Tetragonal LuVSe4 from first principles

This crystal was built from LuVO4 (I41/amd) by replacing O by Se.

How was it computed?
VASP relaxed the cell in r2SCAN, with PBE PAW potentials (V_sv, Se, Lu), a 520 eV cutoff, Gaussian smearing of 0.02 eV. That geometry also served for the hybrid PBE0 (VASP). A copy was also relaxed with PBEsol (VASP) and the machine-learned potential PET-OMAD-S+D3(BJ).

Computing times, on virtual CPUs of a shared server
Method | k-points | One run
r2SCAN (VASP) | 4×4×4 | not given
r2SCAN (GPAW) | 4×4×4 | 45 min on 8 CPUs
PBEsol (VASP) | 4×4×4 | not given
mBJ (VASP) | 4×4×4 | not given
PBE0 (VASP) | 2×2×2 | not given
PET-OMAD-S+D3(BJ) | n/a | under 1 s on 1 CPU
One run is the wall time to compute the 12-atom cell from scratch, at fixed geometry with those k-points, plus any analysis of its bands, orbitals and charges, which differs between methods.

The PBE0 k-mesh misses a band edge, which was reached by a step of 0.13 eV along the r2SCAN bands. In r2SCAN, the valence edge lies off the points of symmetry and was only roughly located, which at times puts the hole mass 10% or more off.

What does the calculation predict?
Property | Method and value
Band gap (eV) | r2SCAN gives 0.49, PBE0 gives 1.67, PBEsol gives 0.20
Formation energy (eV/atom) | r2SCAN gives −1.113, PBEsol gives −0.897
Volume per atom (Å³) | r2SCAN gives 26.81, PBEsol gives 25.93, PET-OMAD-S+D3(BJ) gives 25.05
Harmonic-mean electron mass (m_e) | r2SCAN gives 0.548
Harmonic-mean hole mass (m_e) | r2SCAN gives 0.90
Highest TO phonon at Γ (cm⁻¹) | PBEsol gives 394, PET-OMAD-S+D3(BJ) gives 400

In r2SCAN the gap is indirect; the valence edge is mainly Se p; the conduction edge is mainly V d.

What is known of its stability?
At 0 K, PBEsol finds it unstable, with imaginary vibration at the zone centre (down to 34i cm⁻¹).

Where are the atoms?
Tetragonal, I41/amd (No. 141, origin choice 1), with a = 9.234 Å, c = 7.545 Å
Se 16h (0.307, 0, 0.067)
V 4b (0, 0, 1/2)
Lu 4a (0, 0, 0)

Lu has 8 Se at 2.88 to 2.98 Å; V has 4 Se at 2.25 Å.